Relaxed structures: VSn3S4Te4

In VSn3S4Te4, every Sn atom was replaced by Ti, Hf or W. Each began in the structure of VSn3S4Te4, and the atoms and the lattice relaxed within its symmetry.

VSn3S4Te4 (P3m1), spin-polarized, relaxed in rVV10:
{"group": "P3m1", "cell": {"a": 3.832, "c": 25.494}, "sites": [["S", "1a", 0, 0, 0.5015], ["S", "1a", 0, 0, 0.7601], ["S", "1a", 0, 0, 0.9834], ["S", "1c", "2/3", "1/3", 0.8753], ["Sn", "1b", "1/3", "2/3", 0.8181], ["Sn", "1c", "2/3", "1/3", 0.041], ["Sn", "1c", "2/3", "1/3", 0.5596], ["Te", "1a", 0, 0, 0.2528], ["Te", "1b", "1/3", "2/3", 0.1193], ["Te", "1b", "1/3", "2/3", 0.6373], ["Te", "1c", "2/3", "1/3", 0.3832], ["V", "1b", "1/3", "2/3", 0.3183]]}

VTi3S4Te4 (P3m1), spin-polarized, relaxed in rVV10:
{"group": "P3m1", "cell": {"a": 3.582, "c": 25.613}, "sites": [["S", "1a", 0, 0, 0.5136], ["S", "1a", 0, 0, 0.7637], ["S", "1a", 0, 0, 0.9873], ["S", "1c", "2/3", "1/3", 0.8708], ["Te", "1a", 0, 0, 0.248], ["Te", "1b", "1/3", "2/3", 0.1105], ["Te", "1b", "1/3", "2/3", 0.6379], ["Te", "1c", "2/3", "1/3", 0.3859], ["Ti", "1b", "1/3", "2/3", 0.8176], ["Ti", "1c", "2/3", "1/3", 0.0352], ["Ti", "1c", "2/3", "1/3", 0.5626], ["V", "1b", "1/3", "2/3", 0.3169]]}

VHf3S4Te4 (P3m1), spin-polarized, relaxed in rVV10:
{"group": "P3m1", "cell": {"a": 3.762, "c": 25.613}, "sites": [["Hf", "1b", "1/3", "2/3", 0.8176], ["Hf", "1c", "2/3", "1/3", 0.0409], ["Hf", "1c", "2/3", "1/3", 0.5603], ["S", "1a", 0, 0, 0.5081], ["S", "1a", 0, 0, 0.7622], ["S", "1a", 0, 0, 0.9891], ["S", "1c", "2/3", "1/3", 0.8727], ["Te", "1a", 0, 0, 0.2493], ["Te", "1b", "1/3", "2/3", 0.117], ["Te", "1b", "1/3", "2/3", 0.6361], ["Te", "1c", "2/3", "1/3", 0.3813], ["V", "1b", "1/3", "2/3", 0.3154]]}

VW3S4Te4 (P3m1), spin-polarized, unstable to distortion according to a learned potential, relaxed in r2SCAN+rVV10:
{"group": "P3m1", "cell": {"a": 3.372, "c": 26.235}, "sites": [["S", "1a", 0, 0, 0.511], ["S", "1a", 0, 0, 0.7598], ["S", "1a", 0, 0, 0.9828], ["S", "1c", "2/3", "1/3", 0.8716], ["Te", "1a", 0, 0, 0.2494], ["Te", "1b", "1/3", "2/3", 0.1112], ["Te", "1b", "1/3", "2/3", 0.6395], ["Te", "1c", "2/3", "1/3", 0.388], ["V", "1b", "1/3", "2/3", 0.3187], ["W", "1b", "1/3", "2/3", 0.8157], ["W", "1c", "2/3", "1/3", 0.037], ["W", "1c", "2/3", "1/3", 0.5653]]}

VW3S4Te4 (P3m1), spin-polarized, unstable to distortion according to a learned potential, relaxed in rVV10:
{"group": "P3m1", "cell": {"a": 3.423, "c": 26.288}, "sites": [["S", "1a", 0, 0, 0.5098], ["S", "1a", 0, 0, 0.7593], ["S", "1a", 0, 0, 0.9819], ["S", "1c", "2/3", "1/3", 0.8723], ["Te", "1a", 0, 0, 0.2494], ["Te", "1b", "1/3", "2/3", 0.1124], ["Te", "1b", "1/3", "2/3", 0.6403], ["Te", "1c", "2/3", "1/3", 0.3885], ["V", "1b", "1/3", "2/3", 0.3189], ["W", "1b", "1/3", "2/3", 0.8158], ["W", "1c", "2/3", "1/3", 0.0367], ["W", "1c", "2/3", "1/3", 0.5646]]}

VTi3S4Te4 (P3m1), held on the lattice of VSn3S4Te4, spin-polarized, relaxed in r2SCAN+rVV10:
{"group": "P3m1", "cell": {"a": 3.763, "c": 25.75}, "sites": [["S", "1a", 0, 0, 0.5191], ["S", "1a", 0, 0, 0.7691], ["S", "1a", 0, 0, 0.9928], ["S", "1c", "2/3", "1/3", 0.867], ["Te", "1a", 0, 0, 0.2505], ["Te", "1b", "1/3", "2/3", 0.1067], ["Te", "1b", "1/3", "2/3", 0.6333], ["Te", "1c", "2/3", "1/3", 0.3801], ["Ti", "1b", "1/3", "2/3", 0.8182], ["Ti", "1c", "2/3", "1/3", 0.0357], ["Ti", "1c", "2/3", "1/3", 0.5624], ["V", "1b", "1/3", "2/3", 0.3152]]}

VTi3S4Te4 (P3m1), held on the lattice of VSn3S4Te4, spin-polarized, relaxed in rVV10:
{"group": "P3m1", "cell": {"a": 3.832, "c": 25.494}, "sites": [["S", "1a", 0, 0, 0.5187], ["S", "1a", 0, 0, 0.7687], ["S", "1a", 0, 0, 0.9916], ["S", "1c", "2/3", "1/3", 0.8675], ["Te", "1a", 0, 0, 0.2502], ["Te", "1b", "1/3", "2/3", 0.1071], ["Te", "1b", "1/3", "2/3", 0.6347], ["Te", "1c", "2/3", "1/3", 0.3816], ["Ti", "1b", "1/3", "2/3", 0.8183], ["Ti", "1c", "2/3", "1/3", 0.0339], ["Ti", "1c", "2/3", "1/3", 0.5617], ["V", "1b", "1/3", "2/3", 0.3159]]}
